Relaxed structures: ScAl3N4

In ScAl3N4, one N atom in 16 (next to 6 Al) was replaced by C, Si or S. All runs used one cell of 32 atoms, in which the atoms and the lattice relaxed.

C substituting for N (next to 6 Al) in ScAl3N4 (Pm-3m), 1 in 16, relaxed in PBE (VASP):
{"group": "Im-3m", "cell": {"a": 8.463}, "sites": [["Al", "12d", 0, 0.25, 0.5], ["Al", "12e", 0, 0, 0.2482], ["C", "2a", 0, 0, 0], ["N", "6b", 0, 0, 0.5], ["N", "24h", 0, 0.2524, 0.2524], ["Sc", "8c", 0.25, 0.25, 0.25]]}

Si substituting for N (next to 6 Al) in ScAl3N4 (Pm-3m), 1 in 16, spin-polarized, relaxed in PBE (VASP):
32
Lattice="-7.5412 0.236 -0.1107 2.3121 3.4297 -6.2802 2.7362 -7.0389 0.0695" pbc="T T T"
N -3.856 0.155 -6.323
N -1.391 3.443 -6.21
N -1.539 -1.592 -6.088
Al 2.581 -1.772 -6.043
Al -2.444 -3.335 -5.846
N 1.009 -0.751 -5.074
Al -2.605 -0.742 -4.676
N -1.497 1.028 -4.742
Al 2.416 -4.297 -4.589
N 3.647 -2.64 -4.62
Sc -0.009 -2.548 -4.635
Sc 2.38 0.809 -4.641
N -1.284 -4.216 -4.506
Al -0.133 0.083 -3.641
N 0.888 1.869 -3.471
N -1.393 -1.578 -3.324
Al 0.106 -5.125 -3.189
N -3.824 0.054 -3.233
N 1.275 -3.467 -3.079
Al -2.441 -3.446 -3.069
Al -4.797 -1.801 -3.028
N -1.325 -4.236 -1.661
Si 1.152 -0.563 -1.671
N -3.65 -2.582 -1.57
Sc -2.169 -0.828 -1.562
Al -4.359 0.882 -1.551
N 0.871 -5.816 -1.512
Sc 2.646 -4.762 -1.516
Al 0.194 -2.868 -1.391
Al -2.51 -3.646 -0.21
Al -4.801 -1.752 -0.076
N -0.875 -1.61 -0.145

S substituting for N (next to 6 Al) in ScAl3N4 (Pm-3m), 1 in 16, relaxed in PBE (VASP):
{"group": "Im-3m", "cell": {"a": 8.57}, "sites": [["Al", "12d", 0, 0.25, 0.5], ["Al", "12e", 0, 0, 0.2721], ["N", "6b", 0, 0, 0.5], ["N", "24h", 0, 0.2531, 0.2531], ["S", "2a", 0, 0, 0], ["Sc", "8c", 0.25, 0.25, 0.25]]}
